Computed properties of Na2LaBiTe2S2 (P2/m)

Na2LaBiTe2S2 was derived from Na2LaBiTe4 (P2/m) by replacing 50% of the Te by S in an ordered pattern.

Structure relaxed by r2SCAN in our DFT code. Also run on that structure: the hybrid HSE06 (our DFT code). Relaxed separately: PBEsol (our DFT code).

Computing times, on virtual CPUs of a shared AMD EPYC server
Method | k-points | One run
r2SCAN (our DFT code) | 3×5×3 | 44 s on 1 CPU
PBEsol (our DFT code) | 3×5×3 | 25 s on 1 CPU
MS2 (VASP) | 3×5×3 | not given
OFR2 (VASP) | 3×5×3 | not given
DD-r2SCANH (VASP) | 2×3×2 | not given
HSE06 (our DFT code) | 2×4×2 | 78 s on 1 CPU
One run is the wall time to compute the 8-atom cell from scratch, at fixed geometry with those k-points, plus any analysis of its bands, orbitals and charges, which differs between methods. One run of DD-r2SCANH (VASP) leaves out the run for its permittivity. Semilocal runs correct the energies, forces and stresses of HSE06 (our DFT code) for a coarse k-mesh, and a single run's time leaves them out.

A machine-learned potential finds that this structure, once disturbed, distorts and gains at least 25 meV per atom. Spin-orbit coupling is left out of the properties listed below, though the crystal holds Bi and Te. The formation energy's elemental references include the S8 molecule. The HSE06 k-mesh is coarse, which can put its gap about 0.05 eV off.

Monoclinic, P2/m (No. 10), with a = 7.580 Å, b = 4.346 Å, c = 7.735 Å, β = 109.9°
Na 1a (0, 0, 0), 1e (1/2, 1/2, 0)
S 2m (0.242, 0, 0.702)
Te 2n (0.255, 1/2, 0.240)
La 1f (0, 1/2, 1/2)
Bi 1g (1/2, 0, 1/2)

At 0 K, r2SCAN finds it unstable, with imaginary vibration at the zone centre (down to 80i cm⁻¹).

Band gap (eV): r2SCAN gives 1.97, HSE06 gives 2.17, PBEsol gives 1.60
Formation energy (eV/atom): r2SCAN gives −1.303, PBEsol gives −1.100
Volume per atom (Å³): r2SCAN gives 29.95, PBEsol gives 29.10
Bulk modulus (GPa): PBEsol gives 33
Harmonic-mean electron mass (m_e): HSE06 gives 0.236
Long-wavelength refractive index: r2SCAN gives 2.69, PBEsol gives 2.87

In r2SCAN the gap is indirect; the valence edge is mainly Te p. LDA in the program GPAW has no result, as it didn't converge within the allowed steps. Local-orbital optB88-vdW in the program CP2K has no result, as it failed a test of convergence.